Tetragonal AuGaO2 from first principles

AuGaO2 was modelled from AuAlO2 (P4mm; itself made from SnO by substitution) by replacing Al by Ga.

Structure relaxed by r2SCAN+D3(BJ) in our DFT code. Relaxed separately: rVV10 (VASP) and LDA (our DFT code).

Computing times, on virtual CPUs of a shared Intel Xeon (Granite Rapids) server
Method | k-points | One run
r2SCAN+D3(BJ) (our DFT code) | 10×10×9 | 34 s on 1 CPU
r2SCAN+D3(BJ) (VASP) | 10×10×9 | not given
rVV10 (VASP) | 10×10×9 | not given
LDA (our DFT code) | 10×10×9 | 9.7 s on 1 CPU
r2SCAN (our DFT code) | 10×10×9 | 17 s on 1 CPU
One run is the wall time to compute the 4-atom cell from scratch, at fixed geometry with those k-points, plus any analysis of its bands, orbitals and charges, which differs between methods.

A machine-learned potential finds that this structure, once disturbed, distorts and gains at least 380 meV per atom. The Fermi velocity is from interpolated bands, which at times puts it 10 to 20% too low. The density of states is a broadened average over interpolated bands, and can be 20% or more from the value at the Fermi level itself. A review of the runs doubts the density of states, as the average over energy may be far from the value at the Fermi level itself, and can even change the other way.

The crystal is tetragonal (P4/mmm). Its primitive cell in extended XYZ format, in Å:
4
Lattice="3.7404 0 0 0 3.7404 0 0 0 3.7261" pbc="T T T"
O 1.87 0 3.26
O 0 1.87 3.26
Ga 1.87 1.87 3.26
Au 0 0 1.397

Property | r2SCAN+D3(BJ) | rVV10 | LDA
Formation energy (eV/atom) | −0.500 | −0.537 | −0.561
Volume per atom (Å³) | 13.03 | 13.92 | 12.49
Density of states at E_F (states/eV per atom) | 0.48 | 0.57 | 0.43
Mean Fermi velocity (10⁵ m/s) | 1.9 | 2.0 | 2.3

It has no band gap in r2SCAN+D3(BJ), and the states at the Fermi level are mainly O p and Au d.